Relaxed structures: Ca3NiGa3

In Ca3NiGa3, one Ca atom in 12 (next to 6 Ga and 2 Ni) was replaced by Na, Sc or Zr. All runs used one cell of 28 atoms, in which the atoms and the lattice relaxed.

Ca3NiGa3 (P-1), relaxed in r2SCAN:
{"group": "P-1", "cell": {"a": 4.184, "b": 5.93, "c": 13.99, "alpha": 89.26, "beta": 81.69, "gamma": 69.53}, "sites": [["Ca", "2i", 0.0161, 0.7395, 0.235], ["Ca", "2i", 0.1857, 0.7025, 0.9217], ["Ca", "2i", 0.3684, 0.6475, 0.6123], ["Ga", "2i", 0.1324, 0.1857, 0.5429], ["Ga", "2i", 0.3097, 0.1465, 0.2413], ["Ga", "2i", 0.4742, 0.1263, 0.9218], ["Ni", "2i", 0.3423, 0.9308, 0.3928]]}

Ca3NiGa3 (P-1), relaxed in HSE06:
{"group": "P-1", "cell": {"a": 4.196, "b": 5.975, "c": 14.119, "alpha": 89.51, "beta": 81.87, "gamma": 69.69}, "sites": [["Ca", "2i", 0.018, 0.7389, 0.2348], ["Ca", "2i", 0.186, 0.6995, 0.922], ["Ca", "2i", 0.3688, 0.6439, 0.6131], ["Ga", "2i", 0.138, 0.1755, 0.5421], ["Ga", "2i", 0.3108, 0.1477, 0.2411], ["Ga", "2i", 0.4739, 0.1248, 0.9217], ["Ni", "2i", 0.3442, 0.9293, 0.3909]]}

Na substituting for Ca (next to 6 Ga and 2 Ni) in Ca3NiGa3 (P-1), 1 in 12, relaxed in r2SCAN:
28
Lattice="-5.536 2.1044 0.035 -0.0098 8.3904 0.0111 -0.562 -2.1164 -13.7764" pbc="T T T"
Ga -5.328 2.109 -12.654
Ga -5.358 6.253 -12.655
Ca -2.153 6.28 -12.655
Ca -2.161 2.065 -12.649
Na -4.439 -0.064 -10.557
Ca -4.512 4.225 -10.492
Ga -1.065 -0.099 -10.424
Ga -1.203 4.237 -10.422
Ca -2.318 2.05 -8.465
Ca -2.328 6.309 -8.425
Ni -5.508 2.099 -8.261
Ni -5.541 6.26 -8.274
Ga -4.808 8.369 -7.502
Ga -4.798 4.191 -7.428
Ga -1.348 0.011 -6.283
Ga -1.367 4.183 -6.292
Ni -0.631 6.292 -5.458
Ni -0.632 2.104 -5.415
Ca -3.83 2.089 -5.33
Ca -3.838 6.306 -5.311
Ga -4.877 4.202 -3.293
Ga -4.896 8.406 -3.3
Ca -1.59 4.199 -3.222
Ca -1.601 8.401 -3.219
Ca -3.939 2.109 -1.061
Ga -0.747 2.096 -1.06
Ga -0.756 6.309 -1.067
Ca -3.937 6.307 -1.05

Na substituting for Ca (next to 6 Ga and 2 Ni) in Ca3NiGa3 (P-1), 1 in 12, relaxed in PBEsol:
28
Lattice="-5.4749 2.0712 0.014 -0.0119 8.2526 0.0133 -0.609 -2.0851 -13.7906" pbc="T T T"
Ca -2.209 2.032 -12.659
Ga -5.323 2.077 -12.691
Ga -5.348 6.146 -12.687
Ca -2.204 6.17 -12.677
Na -4.412 -0.062 -10.567
Ga -1.134 -0.119 -10.456
Ca -4.518 4.149 -10.497
Ga -1.258 4.181 -10.449
Ca -2.33 2.019 -8.481
Ca -2.35 6.198 -8.431
Ni -5.482 2.065 -8.344
Ni -5.516 6.155 -8.349
Ga -4.793 8.233 -7.491
Ga -4.777 4.119 -7.427
Ga -1.349 0.01 -6.317
Ga -1.373 4.113 -6.321
Ni -0.644 2.069 -5.368
Ni -0.646 6.187 -5.404
Ca -3.796 2.055 -5.348
Ca -3.807 6.203 -5.329
Ga -4.807 4.136 -3.301
Ga -4.826 8.268 -3.304
Ca -1.583 4.131 -3.249
Ca -1.592 8.263 -3.248
Ca -3.88 2.075 -1.084
Ga -0.747 2.062 -1.065
Ca -3.88 6.204 -1.072
Ga -0.756 6.206 -1.071

Na substituting for Ca (next to 6 Ga and 2 Ni) in Ca3NiGa3 (P-1), 1 in 12, relaxed in HSE06:
28
Lattice="-5.6107 2.0802 0.0068 -0.0145 8.2817 0.0219 -0.6468 -2.1062 -14.0436" pbc="T T T"
Ca -2.298 2.02 -12.887
Ga -5.476 2.057 -12.915
Ga -5.508 6.165 -12.904
Ca -2.308 6.177 -12.901
Na -4.547 -0.075 -10.756
Ga -1.194 -0.15 -10.654
Ca -4.658 4.148 -10.698
Ga -1.318 4.191 -10.639
Ca -2.428 2.011 -8.653
Ca -2.455 6.211 -8.586
Ni -5.637 2.062 -8.545
Ni -5.674 6.174 -8.539
Ga -5.016 4.127 -7.57
Ga -5.017 8.258 -7.624
Ga -1.287 0.005 -6.445
Ga -1.317 4.121 -6.439
Ni -0.661 6.204 -5.469
Ca -3.872 2.063 -5.446
Ni -0.655 2.072 -5.438
Ca -3.889 6.223 -5.42
Ga -4.928 4.156 -3.361
Ga -4.942 8.3 -3.359
Ca -1.625 4.153 -3.301
Ca -1.635 8.292 -3.302
Ca -3.962 2.082 -1.108
Ga -0.756 2.062 -1.085
Ca -3.97 6.234 -1.079
Ga -0.778 6.239 -1.087

Sc substituting for Ca (next to 6 Ga and 2 Ni) in Ca3NiGa3 (P-1), 1 in 12, relaxed in r2SCAN:
28
Lattice="-5.5262 2.0617 0.0019 -0.004 8.2351 0.0128 -0.648 -2.0827 -13.8455" pbc="T T T"
Ga -5.397 1.877 -12.682
Ca -2.246 1.994 -12.697
Ca -2.326 6.19 -12.697
Ga -5.43 6.31 -12.682
Ca -4.621 4.068 -10.597
Ga -1.427 -0.098 -10.522
Sc -4.762 0.018 -10.498
Ga -1.312 4.165 -10.519
Ca -2.377 2.032 -8.551
Ni -5.506 1.998 -8.54
Ni -5.493 6.189 -8.51
Ca -2.393 6.159 -8.48
Ga -4.933 4.089 -7.535
Ga -4.832 8.222 -7.532
Ga -1.27 0 -6.384
Ga -1.244 4.109 -6.372
Ca -3.795 2.064 -5.394
Ni -0.615 2.055 -5.375
Ca -3.791 6.166 -5.365
Ni -0.599 6.177 -5.411
Ga -4.822 4.122 -3.306
Ga -4.836 8.244 -3.316
Ca -1.579 8.234 -3.259
Ca -1.567 4.128 -3.241
Ca -3.896 2.055 -1.092
Ga -0.725 2.031 -1.047
Ca -3.944 6.189 -1.004
Ga -0.76 6.212 -1.025

Sc substituting for Ca (next to 6 Ga and 2 Ni) in Ca3NiGa3 (P-1), 1 in 12, relaxed in PBEsol (doubtful: it relaxed to a cell whose proportions differ from the given one's by over 8%):
28
Lattice="-5.5662 1.9031 -0.0737 0.0053 7.6263 -0.0018 -0.8354 -1.9044 -14.254" pbc="T T T"
Ga -5.707 6.092 -13.153
Ga -5.579 1.514 -13.134
Ca -2.399 1.878 -13.121
Ca -2.711 5.785 -13.067
Ca -4.869 3.795 -10.972
Ga -1.636 -0.192 -10.879
Ga -1.581 4.011 -10.91
Sc -4.88 7.635 -10.761
Ni -5.738 1.84 -8.982
Ni -5.738 5.777 -8.967
Ca -2.507 1.918 -8.852
Ca -2.563 5.705 -8.684
Ga -5.058 3.803 -7.803
Ga -4.961 7.625 -7.739
Ga -1.345 0.013 -6.654
Ga -1.345 3.806 -6.613
Ca -3.843 1.929 -5.647
Ca -3.887 5.693 -5.564
Ni -0.579 5.727 -5.457
Ni -0.573 1.901 -5.43
Ca -1.647 7.616 -3.508
Ga -4.801 3.744 -3.411
Ca -1.552 3.831 -3.36
Ga -4.827 7.692 -3.436
Ca -3.737 1.867 -1.258
Ga -0.674 1.637 -1.088
Ca -4.013 5.732 -1.084
Ga -0.795 6.001 -1.081

Sc substituting for Ca (next to 6 Ga and 2 Ni) in Ca3NiGa3 (P-1), 1 in 12, relaxed in HSE06:
28
Lattice="-5.5687 2.0671 0.0011 -0.0035 8.2578 0.0161 -0.6573 -2.0938 -13.9589" pbc="T T T"
Ga -5.45 1.854 -12.783
Ca -2.273 1.996 -12.796
Ca -2.363 6.203 -12.803
Ga -5.48 6.345 -12.779
Ca -4.661 4.078 -10.69
Ga -1.441 -0.123 -10.608
Sc -4.783 0.013 -10.599
Ga -1.323 4.19 -10.594
Ni -5.547 2.005 -8.628
Ca -2.417 2.033 -8.638
Ni -5.53 6.198 -8.584
Ca -2.438 6.169 -8.552
Ga -5.012 4.094 -7.587
Ga -4.909 8.245 -7.599
Ga -1.254 -0.006 -6.448
Ga -1.226 4.115 -6.429
Ca -3.811 2.064 -5.432
Ni -0.626 2.053 -5.403
Ca -3.812 6.185 -5.397
Ni -0.611 6.193 -5.449
Ga -4.854 4.131 -3.333
Ca -1.584 4.14 -3.26
Ga -4.872 8.269 -3.341
Ca -1.599 8.256 -3.277
Ca -3.905 2.062 -1.101
Ga -0.717 2.04 -1.048
Ca -3.961 6.207 -1.002
Ga -0.755 6.227 -1.027

Zr substituting for Ca (next to 6 Ga and 2 Ni) in Ca3NiGa3 (P-1), 1 in 12, relaxed in r2SCAN:
28
Lattice="-5.5041 2.045 -0.0071 0.0117 8.2123 -0.0014 -0.6629 -2.0521 -13.8581" pbc="T T T"
Ga -5.389 1.842 -12.677
Ca -2.241 2.022 -12.698
Ca -2.334 6.19 -12.726
Ga -5.401 6.363 -12.682
Ca -4.618 4.066 -10.61
Ga -1.515 -0.112 -10.54
Zr -4.792 0.062 -10.51
Ga -1.32 4.211 -10.549
Ni -5.479 1.983 -8.626
Ca -2.38 2.06 -8.597
Ni -5.445 6.198 -8.572
Ca -2.39 6.142 -8.485
Ga -4.976 4.082 -7.561
Ga -4.795 8.213 -7.565
Ga -1.249 0.012 -6.421
Ga -1.206 4.088 -6.404
Ca -3.774 2.057 -5.412
Ca -3.757 6.142 -5.382
Ni -0.575 6.163 -5.431
Ni -0.611 2.044 -5.347
Ga -4.782 4.103 -3.305
Ca -1.549 4.112 -3.252
Ga -4.797 8.203 -3.336
Ca -1.55 8.207 -3.283
Ca -3.872 2.036 -1.1
Ga -0.709 2.023 -1.036
Ca -3.927 6.166 -1.002
Ga -0.745 6.195 -1.024

Zr substituting for Ca (next to 6 Ga and 2 Ni) in Ca3NiGa3 (P-1), 1 in 12, relaxed in PBEsol:
28
Lattice="-5.4728 1.9819 -0.0356 0.0134 7.9639 -0.0009 -0.7314 -1.991 -13.9493" pbc="T T T"
Ga -5.41 1.681 -12.784
Ca -2.292 1.948 -12.79
Ca -2.468 6.018 -12.801
Ga -5.463 6.271 -12.801
Ca -4.674 3.946 -10.707
Ga -1.592 -0.149 -10.618
Ga -1.435 4.115 -10.648
Zr -4.786 7.993 -10.545
Ni -5.525 1.918 -8.75
Ca -2.417 2.003 -8.665
Ni -5.487 6.022 -8.723
Ca -2.442 5.947 -8.52
Ga -4.968 3.962 -7.621
Ga -4.811 7.962 -7.587
Ga -1.28 0.012 -6.501
Ga -1.237 3.967 -6.482
Ca -3.763 2.003 -5.477
Ca -3.759 5.948 -5.434
Ni -0.576 5.978 -5.403
Ni -0.587 1.982 -5.344
Ga -4.746 7.971 -3.359
Ca -1.558 7.954 -3.357
Ga -4.731 3.965 -3.329
Ca -1.534 3.997 -3.289
Ca -3.781 1.968 -1.173
Ga -0.686 1.896 -1.045
Ca -3.901 5.98 -1.02
Ga -0.749 6.075 -1.032

Zr substituting for Ca (next to 6 Ga and 2 Ni) in Ca3NiGa3 (P-1), 1 in 12, relaxed in HSE06:
28
Lattice="-5.5466 2.0485 -0.0037 0.0145 8.2337 0.0007 -0.6612 -2.0613 -13.9656" pbc="T T T"
Ga -5.417 1.8 -12.763
Ca -2.254 2.019 -12.783
Ca -2.361 6.21 -12.816
Ga -5.437 6.419 -12.766
Ca -4.647 4.078 -10.692
Ga -1.506 -0.147 -10.61
Zr -4.805 0.047 -10.604
Ga -1.32 4.245 -10.614
Ni -5.512 1.996 -8.697
Ca -2.416 2.06 -8.687
Ni -5.471 6.202 -8.634
Ca -2.426 6.154 -8.548
Ga -5.064 4.085 -7.609
Ga -4.852 8.236 -7.646
Ga -1.239 0.013 -6.485
Ga -1.186 4.092 -6.463
Ni -0.581 6.178 -5.482
Ni -0.623 2.046 -5.368
Ca -3.796 2.056 -5.449
Ca -3.776 6.16 -5.414
Ga -4.828 8.221 -3.362
Ga -4.81 4.114 -3.325
Ca -1.564 4.126 -3.272
Ca -1.563 8.225 -3.309
Ca -3.875 2.038 -1.115
Ga -0.7 2.023 -1.035
Ca -3.939 6.179 -0.995
Ga -0.738 6.218 -1.019
